Relaxed structures: SrZnO2

In SrZnO2, one O atom in 18 was replaced by N, F or P. All runs used one cell of 36 atoms, in which the atoms and the lattice relaxed.

N substituting for O in SrZnO2 (P3121), 1 in 18, spin-polarized, relaxed in r2SCAN:
36
Lattice="5.6995 0.031 6.5273 -2.798 4.9388 6.5058 -2.8403 -4.9501 6.4956" pbc="T T T"
Zn -1.128 -1.985 3.236
Sr -1.002 1.68 4.277
O 1.424 1.565 4.718
Zn 2.321 0.045 5.439
N -1.377 3.415 6.096
O 1.525 -1.535 6.187
Sr -0.936 -1.725 6.551
O -2.026 0.457 6.871
O 3.614 0.521 6.891
Zn -1.132 2.054 7.525
O -2.236 -2.896 8.354
O 0.602 2.024 8.385
Sr -3.669 -0.043 8.658
Sr 1.954 -0.003 8.694
O 0.615 -2.071 9.036
O -2.187 2.995 8.96
Zn -1.138 -2.006 9.796
Zn 1.715 2.931 9.791
O -2.012 -0.449 10.469
O 3.63 -0.449 10.474
O 0.851 4.48 10.528
Sr 1.946 -3.22 10.841
Sr -0.975 1.754 10.804
O 1.462 1.539 11.216
O -4.077 1.614 11.206
Zn -3.313 -0.002 11.913
Zn 2.354 0.009 11.954
O 1.499 -1.558 12.648
Sr 1.788 3.216 13.018
Sr -0.953 -1.737 13.057
O -1.981 0.497 13.361
Zn 1.721 -2.929 14.091
Zn -1.078 1.992 14.109
O 0.658 2.017 14.905
Sr -3.608 0.043 15.2
O 0.618 -2.014 15.504

N substituting for O in SrZnO2 (P3121), 1 in 18, spin-polarized, relaxed in PBEsol:
36
Lattice="5.6634 0.0335 6.5046 -2.7782 4.9061 6.4834 -2.8309 -4.9304 6.4786" pbc="T T T"
Zn -1.124 -1.976 3.249
Sr -0.969 1.671 4.235
Zn 2.326 0.031 5.391
N -1.312 3.363 6.103
O 1.487 -1.511 6.16
Sr -0.938 -1.714 6.556
O 3.641 0.485 6.841
O -2.037 0.435 6.883
Zn -1.118 2.023 7.527
O -2.214 -2.917 8.331
O 0.625 1.978 8.344
Sr -3.682 -0.052 8.62
Sr 1.978 -0.013 8.621
O 0.609 -2.021 8.999
O -2.15 2.941 8.998
Zn -1.137 -2.003 9.771
Zn 1.697 2.902 9.766
O -2.061 -0.459 10.427
O 3.595 -0.428 10.433
O 0.855 4.49 10.434
Sr 1.889 -3.175 10.807
Sr -0.986 1.705 10.819
O -1.399 -3.345 11.211
O -4.112 1.604 11.201
O 1.427 1.557 11.216
Zn -3.368 -0.015 11.87
Zn 2.334 0.018 11.915
O 1.458 -1.54 12.611
Sr -0.962 -1.729 13.03
Sr 1.85 3.186 12.989
O -1.961 0.498 13.281
Zn 1.712 -2.925 14.034
Zn -1.071 1.981 14.058
O 0.669 2.027 14.837
Sr -3.593 -0.008 15.096
O 0.607 -2.022 15.447

N substituting for O in SrZnO2 (P3121), 1 in 18, spin-polarized, relaxed in r2SCAN+D3(BJ)-ATM:
36
Lattice="5.6853 0.0322 6.5023 -2.7904 4.929 6.4814 -2.8328 -4.9379 6.4694" pbc="T T T"
Zn -1.124 -1.977 3.221
Sr -1.001 1.675 4.262
O 1.416 1.562 4.702
Zn 2.313 0.047 5.419
N -1.38 3.409 6.068
O 1.518 -1.53 6.162
Sr -0.934 -1.717 6.524
O -2.02 0.457 6.844
O 3.603 0.518 6.87
Zn -1.127 2.051 7.492
O -2.228 -2.889 8.321
O 0.6 2.021 8.354
Sr -3.659 -0.041 8.627
Sr 1.945 -0.002 8.664
O -2.181 2.997 8.919
O 0.616 -2.067 9.002
Zn -1.133 -1.999 9.759
Zn 1.712 2.928 9.756
O -2.001 -0.443 10.427
O 3.621 -0.445 10.435
O 0.852 4.474 10.49
Sr 1.948 -3.215 10.797
Sr -0.973 1.755 10.76
O 1.454 1.536 11.173
O -4.061 1.613 11.161
Zn -3.302 -0.001 11.867
Zn 2.345 0.011 11.91
O 1.496 -1.556 12.596
Sr -0.946 -1.731 13.006
Sr 1.784 3.212 12.97
O -1.971 0.494 13.309
Zn 1.719 -2.924 14.037
Zn -1.074 1.988 14.053
O 0.658 2.011 14.851
Sr -3.597 0.049 15.141
O 0.618 -2.004 15.442

N substituting for O in SrZnO2 (P3121), 1 in 18, spin-polarized, relaxed in HSE06:
36
Lattice="5.7072 0.0244 6.5518 -2.8066 4.935 6.5294 -2.8453 -4.9531 6.526" pbc="T T T"
Zn -1.134 -1.996 3.256
Sr -1.004 1.682 4.291
O 1.415 1.569 4.745
Zn 2.327 0.042 5.462
N -1.396 3.409 6.117
O 1.516 -1.551 6.195
Sr -0.937 -1.744 6.585
O -2.027 0.432 6.904
O 3.61 0.506 6.931
Zn -1.14 2.037 7.564
O -2.236 -2.917 8.382
O 0.613 2.02 8.41
Sr -3.669 -0.04 8.694
Sr 1.96 -0.005 8.73
O -2.186 2.98 9.013
O 0.621 -2.066 9.077
Zn -1.146 -2.017 9.833
Zn 1.721 2.927 9.83
O -2.009 -0.437 10.492
O 3.635 -0.442 10.499
O 0.842 4.483 10.558
Sr -0.962 1.751 10.837
Sr 1.938 -3.221 10.879
O 1.465 1.54 11.268
O -4.12 1.609 11.264
Zn -3.301 -0.001 11.954
Zn 2.366 -0.004 11.998
O 1.483 -1.571 12.687
Sr -0.963 -1.746 13.112
Sr 1.778 3.205 13.07
O -1.999 0.473 13.436
Zn 1.714 -2.928 14.147
Zn -1.091 1.988 14.163
O 0.662 2.001 14.948
Sr -3.622 0.024 15.267
O 0.633 -2.013 15.583

F substituting for O in SrZnO2 (P3121), 1 in 18, relaxed in r2SCAN:
36
Lattice="5.7239 0.0029 6.6029 -2.85 4.9059 6.5945 -2.8521 -4.9038 6.5922" pbc="T T T"
Zn -1.16 -2.013 3.271
Sr -0.983 1.623 4.325
Zn 2.272 0.021 5.547
F -1.444 3.385 6.057
O 1.436 -1.571 6.272
Sr -1.026 -1.701 6.624
O -2.066 0.556 6.837
O 3.597 0.451 6.987
Zn -1.137 1.864 7.799
O -2.256 -2.817 8.534
O 0.601 2.062 8.49
Sr -3.704 -0.078 8.71
Sr 1.948 -0.035 8.799
Sr -0.832 -4.811 8.87
O -2.267 2.97 8.993
O 0.617 -2.121 9.157
Zn 1.754 2.956 9.937
Zn -1.121 -1.92 9.965
O -2.024 -0.326 10.539
O 3.596 -0.494 10.581
O 0.72 4.394 10.694
Sr -0.911 1.869 10.917
Sr 1.888 -3.221 11
O -1.408 -3.288 11.42
O -4.252 1.6 11.375
O 1.48 1.575 11.365
Zn 2.301 -0.016 12.039
Zn -3.209 0.153 12.015
O 1.572 -1.576 12.886
Sr -0.871 -1.741 13.303
Sr 1.83 3.154 13.258
O -2.112 0.374 13.599
Zn 1.757 -3.007 14.304
Zn -1.151 1.928 14.28
O 0.625 1.95 15.044
O 0.619 -2.06 15.712

F substituting for O in SrZnO2 (P3121), 1 in 18, relaxed in PBEsol:
36
Lattice="5.6975 0.0042 6.576 -2.8342 4.8788 6.5663 -2.8431 -4.8862 6.5681" pbc="T T T"
Zn -1.156 -2.01 3.268
Sr -0.982 1.617 4.307
Zn 2.263 0.022 5.519
F -1.452 3.371 6.012
O 1.415 -1.567 6.24
Sr -1.017 -1.701 6.609
O -2.05 0.528 6.814
O 3.589 0.427 6.964
Zn -1.131 1.837 7.779
O -2.237 -2.815 8.492
O 0.612 2.024 8.458
Sr -3.688 -0.09 8.662
Sr -0.832 -4.791 8.828
Sr 1.942 -0.05 8.752
O -2.247 2.966 8.963
O 0.622 -2.107 9.128
Zn -1.119 -1.91 9.933
Zn 1.75 2.936 9.905
O 3.578 -0.474 10.519
O -2.012 -0.298 10.466
O 0.717 4.391 10.627
Sr -0.901 1.867 10.871
Sr 1.87 -3.207 10.958
O 1.46 1.579 11.347
O -1.422 -3.266 11.392
O -4.256 1.597 11.351
Zn 2.287 -0.023 11.984
Zn -3.188 0.153 11.957
O 1.537 -1.575 12.827
Sr 1.834 3.13 13.221
Sr -0.876 -1.75 13.265
O -2.1 0.347 13.55
Zn 1.746 -3.002 14.246
Zn -1.141 1.905 14.219
O 0.635 1.921 14.977
O 0.624 -2.047 15.658

F substituting for O in SrZnO2 (P3121), 1 in 18, relaxed in r2SCAN+D3(BJ)-ATM:
36
Lattice="5.7115 0.0036 6.5814 -2.8421 4.8945 6.5721 -2.8426 -4.8884 6.5674" pbc="T T T"
Zn -1.156 -2.006 3.256
Sr -0.98 1.617 4.314
Zn 2.262 0.024 5.531
F -1.442 3.379 6.036
O 1.426 -1.563 6.251
Sr -1.027 -1.692 6.597
O -2.059 0.561 6.805
O 3.59 0.445 6.966
Zn -1.129 1.863 7.768
O -2.246 -2.804 8.506
O 0.603 2.063 8.46
Sr -3.689 -0.077 8.679
Sr -0.828 -4.794 8.838
Sr 1.939 -0.031 8.771
O -2.26 2.968 8.957
O 0.622 -2.115 9.129
Zn -1.111 -1.909 9.933
Zn 1.753 2.955 9.904
O 3.589 -0.492 10.544
O -2.01 -0.317 10.5
O 0.717 4.383 10.661
Sr -0.909 1.872 10.879
Sr 1.89 -3.217 10.962
O -4.239 1.596 11.333
O 1.473 1.57 11.323
O -1.403 -3.272 11.384
Zn 2.293 -0.016 11.996
Zn -3.199 0.152 11.974
O 1.578 -1.575 12.843
Sr 1.83 3.147 13.212
Sr -0.859 -1.728 13.257
O -2.101 0.374 13.552
Zn -1.144 1.926 14.23
Zn 1.76 -3.003 14.258
O 0.628 1.941 14.991
O 0.625 -2.051 15.658

F substituting for O in SrZnO2 (P3121), 1 in 18, relaxed in HSE06:
36
Lattice="5.7324 0.003 6.6179 -2.8555 4.9127 6.6106 -2.8632 -4.9204 6.6132" pbc="T T T"
Zn -1.167 -2.02 3.291
Sr -0.975 1.623 4.307
Zn 2.296 0.02 5.551
F -1.456 3.371 6.044
O 1.442 -1.578 6.279
Sr -1.012 -1.718 6.668
O -2.063 0.517 6.888
O 3.611 0.441 7.008
Zn -1.153 1.862 7.832
O 0.604 2.03 8.511
O -2.269 -2.847 8.557
Sr -3.725 -0.086 8.729
Sr 1.958 -0.049 8.804
Sr -0.838 -4.829 8.892
O -2.265 2.981 9.029
O 0.613 -2.115 9.184
Zn -1.139 -1.936 9.997
Zn 1.747 2.938 9.969
O -2.04 -0.319 10.549
O 3.596 -0.475 10.585
O 0.729 4.42 10.694
Sr 1.887 -3.222 11.025
Sr -0.911 1.861 10.952
O -4.269 1.619 11.43
O 1.47 1.585 11.426
O -1.424 -3.297 11.465
Zn -3.224 0.147 12.04
Zn 2.326 -0.016 12.074
O 1.537 -1.577 12.899
Sr 1.83 3.158 13.302
Sr -0.893 -1.759 13.352
O -2.123 0.363 13.636
Zn 1.742 -2.998 14.329
Zn -1.158 1.928 14.319
O 0.629 1.948 15.079
O 0.611 -2.061 15.756

P substituting for O in SrZnO2 (P3121), 1 in 18, spin-polarized, relaxed in r2SCAN:
36
Lattice="5.6982 0.0567 6.4814 -2.8485 4.8449 6.5217 -3.0262 -5.0457 6.5912" pbc="T T T"
Zn -1.221 -2.01 3.225
Sr -0.981 1.355 4.078
O 1.337 1.586 4.783
Zn 2.249 0.083 5.496
P -1.775 3.705 5.724
O 1.502 -1.549 6.337
Sr -1.015 -1.837 6.733
O -2.104 0.349 6.89
O 3.353 0.548 7.072
Zn -1.314 2.047 7.411
O 0.382 2.158 8.412
O -2.454 -2.994 8.528
Sr -3.711 -0.331 8.705
Sr 1.573 -0.032 8.785
O -2.424 3.093 8.8
O 0.458 -2.32 9.102
Zn 1.734 2.898 9.927
Zn -1.25 -2.145 9.981
O -1.834 -0.368 10.346
O 3.341 -0.558 10.368
O 0.683 4.379 10.605
Sr -1.103 1.923 10.673
Sr 2.02 -3.409 10.859
O 1.28 1.426 11.216
O -3.852 1.688 11.278
Zn -3.086 -0.018 11.821
Zn 2.231 -0.093 11.959
O 1.491 -1.746 12.702
Sr 1.342 3.048 13.176
Sr -1.028 -1.96 13.278
O -2.067 0.245 13.475
Zn 1.561 -3.145 14.129
Zn -1.221 1.774 14.2
O 0.49 1.663 15.066
Sr -3.747 -0.133 15.242
O 0.371 -2.156 15.563

P substituting for O in SrZnO2 (P3121), 1 in 18, spin-polarized, relaxed in PBEsol (doubtful: this method may have relaxed the cell to another structure than the given one):
36
Lattice="5.6883 0.0016 6.4923 -2.8971 4.7289 6.5396 -3.0393 -4.9713 6.6606" pbc="T T T"
Zn -1.234 -2.076 3.373
Sr -0.808 1.202 3.911
Zn 2.334 0.012 5.465
P -1.824 3.45 5.61
O 1.503 -1.615 6.221
Sr -1.012 -1.778 6.798
O -2.303 0.267 7.066
O 3.399 0.398 7.079
Zn -1.427 1.936 7.399
O 0.227 2.01 8.33
O -2.451 -2.989 8.548
Sr -3.851 -0.407 8.819
Sr 1.677 0.12 8.875
O -2.554 3.032 8.919
O 0.434 -2.109 9.06
Zn -1.241 -2.07 10.015
O -1.955 -0.343 10.394
Zn 2.125 2.991 10.408
O 3.344 -0.63 10.504
O 0.694 4.294 10.529
Sr -0.982 1.845 10.593
Sr 1.866 -3.249 10.854
O 1.288 1.382 11.274
O -1.6 -3.422 11.404
O -4.23 1.508 11.454
Zn -3.176 -0.06 11.884
Zn 2.185 -0.147 12.052
O 1.304 -1.749 12.771
Sr -1.137 -2.007 13.425
Sr 1.331 2.858 13.381
O -2.199 0.172 13.555
Zn 1.567 -3.168 14.108
Zn -1.317 1.729 14.215
O 0.355 1.523 15.161
Sr -3.799 -0.264 15.292
O 0.292 -2.374 15.61

P substituting for O in SrZnO2 (P3121), 1 in 18, spin-polarized, relaxed in r2SCAN+D3(BJ)-ATM:
36
Lattice="5.6807 0.0592 6.4564 -2.836 4.8304 6.4952 -3.0148 -5.0282 6.5618" pbc="T T T"
Zn -1.221 -2.003 3.201
Sr -0.986 1.331 4.075
O 1.318 1.59 4.784
Zn 2.234 0.089 5.483
P -1.779 3.711 5.672
O 1.489 -1.539 6.321
Sr -1.014 -1.837 6.707
O -2.077 0.357 6.84
O 3.332 0.546 7.06
Zn -1.308 2.06 7.366
O 0.376 2.178 8.379
O -2.439 -2.988 8.499
Sr -3.683 -0.338 8.661
O -2.423 3.104 8.744
Sr 1.537 -0.028 8.754
O 0.46 -2.33 9.071
Zn -1.243 -2.143 9.949
Zn 1.739 2.898 9.897
O 3.308 -0.567 10.316
O -1.798 -0.355 10.286
Sr -1.103 1.939 10.627
O 0.681 4.373 10.572
Sr 2.025 -3.4 10.815
O 1.269 1.425 11.173
O -3.81 1.692 11.226
Zn -3.058 -0.023 11.756
Zn 2.218 -0.09 11.91
O 1.502 -1.743 12.662
Sr 1.342 3.049 13.127
Sr -1.006 -1.948 13.231
O -2.049 0.242 13.409
Zn 1.565 -3.149 14.082
Zn -1.206 1.766 14.14
O 0.501 1.643 15.001
Sr -3.719 -0.131 15.173
O 0.379 -2.147 15.506

P substituting for O in SrZnO2 (P3121), 1 in 18, spin-polarized, relaxed in HSE06:
36
Lattice="5.7095 0.046 6.5123 -2.8637 4.8468 6.5532 -3.036 -5.0593 6.6344" pbc="T T T"
Zn -1.216 -2.024 3.282
Sr -0.944 1.399 4.046
O 1.362 1.588 4.788
Zn 2.281 0.072 5.501
P -1.779 3.647 5.789
O 1.528 -1.585 6.33
Sr -1.006 -1.834 6.787
O -2.151 0.303 6.983
O 3.393 0.521 7.08
Zn -1.327 1.986 7.497
O 0.4 2.091 8.456
O -2.464 -3.017 8.564
Sr -3.761 -0.318 8.762
Sr 1.656 -0.035 8.816
O -2.408 3.043 8.906
O 0.459 -2.258 9.135
Zn -1.255 -2.136 10.021
Zn 1.734 2.886 9.975
O 3.408 -0.515 10.426
O -1.918 -0.384 10.42
O 0.687 4.393 10.612
Sr -1.074 1.868 10.722
Sr 1.99 -3.409 10.908
O 1.291 1.424 11.282
O -3.985 1.67 11.384
Zn -3.139 0.002 11.913
Zn 2.262 -0.106 12.015
O 1.439 -1.753 12.729
Sr 1.328 3.019 13.243
Sr -1.075 -1.978 13.352
O -2.112 0.228 13.58
Zn 1.55 -3.124 14.171
Zn -1.252 1.771 14.277
O 0.471 1.682 15.145
Sr -3.795 -0.168 15.33
O 0.363 -2.17 15.628
